Relaxed structures: Sc4MoAl3

In Sc4MoAl3, a fraction x of the Sc atoms was replaced by Ti. Every composition used one cell of 16 atoms with 8 of these sites, and the atoms and the lattice relaxed.

Sc4MoAl3 (Fmmm), relaxed in PBEsol:
{"group": "Fmmm", "cell": {"a": 6.676, "b": 6.691, "c": 13.308}, "sites": [["Al", "4b", 0, 0, 0.5], ["Al", "8i", 0, 0, 0.2443], ["Mo", "4a", 0, 0, 0], ["Sc", "16j", 0.25, 0.25, 0.1199]]}

Sc4MoAl3 (Fmmm), relaxed in HSE06:
{"group": "Fmmm", "cell": {"a": 6.743, "b": 6.755, "c": 13.404}, "sites": [["Al", "4b", 0, 0, 0.5], ["Al", "8i", 0, 0, 0.2433], ["Mo", "4a", 0, 0, 0], ["Sc", "16j", 0.25, 0.25, 0.1195]]}

Sc7TiMo2Al6 (C2), relaxed in HSE06:
{"group": "C2", "cell": {"a": 6.685, "b": 13.357, "c": 6.675, "beta": 90.24}, "sites": [["Al", "4c", 0.2355, 0.5101, 0.7407], ["Al", "4c", 0.2367, 0.4971, 0.2579], ["Al", "4c", 0.2402, 0.7471, 0.2567], ["Mo", "4c", 0.2382, 0.7443, 0.7393], ["Sc", "2a", 0, 0.1271, 0], ["Sc", "2a", 0, 0.3654, 0], ["Sc", "2a", 0, 0.6307, 0], ["Sc", "2a", 0, 0.8761, 0], ["Sc", "2b", 0, 0.1286, 0.5], ["Sc", "2b", 0, 0.3672, 0.5], ["Sc", "2b", 0, 0.8725, 0.5], ["Ti", "2b", 0, 0.6351, 0.5]]}

Sc2Ti2MoAl3 (F222), relaxed in PBEsol:
{"group": "F222", "cell": {"a": 6.46, "b": 6.463, "c": 13.005}, "sites": [["Al", "4b", 0, 0, 0.5], ["Al", "8g", 0, 0, 0.2448], ["Mo", "4a", 0, 0, 0], ["Sc", "8h", 0.25, 0.25, 0.6196], ["Ti", "8h", 0.25, 0.25, 0.1231]]}

Sc2Ti2MoAl3 (started in F222), relaxed in HSE06:
{"group": "I-4m2", "cell": {"a": 4.616, "c": 12.965}, "sites": [["Al", "2b", 0, 0, 0.5], ["Al", "4e", 0, 0, 0.244], ["Mo", "2a", 0, 0, 0], ["Sc", "4f", 0, 0.5, 0.1194], ["Ti", "4f", 0, 0.5, 0.6229]]}

ScTi7Mo2Al6 (C2), relaxed in HSE06:
{"group": "C2", "cell": {"a": 6.318, "b": 12.949, "c": 6.315, "beta": 90.39}, "sites": [["Al", "4c", 0.2395, 0.9962, 0.7601], ["Al", "4c", 0.2401, 0.0083, 0.2408], ["Al", "4c", 0.2454, 0.748, 0.2511], ["Mo", "4c", 0.2446, 0.7485, 0.7517], ["Sc", "2b", 0, 0.3768, 0.5], ["Ti", "2a", 0, 0.1339, 0], ["Ti", "2a", 0, 0.3699, 0], ["Ti", "2a", 0, 0.6255, 0], ["Ti", "2a", 0, 0.8681, 0], ["Ti", "2b", 0, 0.1268, 0.5], ["Ti", "2b", 0, 0.6265, 0.5], ["Ti", "2b", 0, 0.8704, 0.5]]}

Ti4MoAl3 (I4/mmm), relaxed in PBEsol:
{"group": "I4/mmm", "cell": {"a": 4.363, "c": 13.15}, "sites": [["Al", "2b", 0, 0, 0.5], ["Al", "4e", 0, 0, 0.2453], ["Mo", "2a", 0, 0, 0], ["Ti", "8g", 0, 0.5, 0.1209]]}

Ti4MoAl3 (I4/mmm), relaxed in HSE06:
{"group": "I4/mmm", "cell": {"a": 4.415, "c": 12.961}, "sites": [["Al", "2b", 0, 0, 0.5], ["Al", "4e", 0, 0, 0.2442], ["Mo", "2a", 0, 0, 0], ["Ti", "8g", 0, 0.5, 0.1215]]}
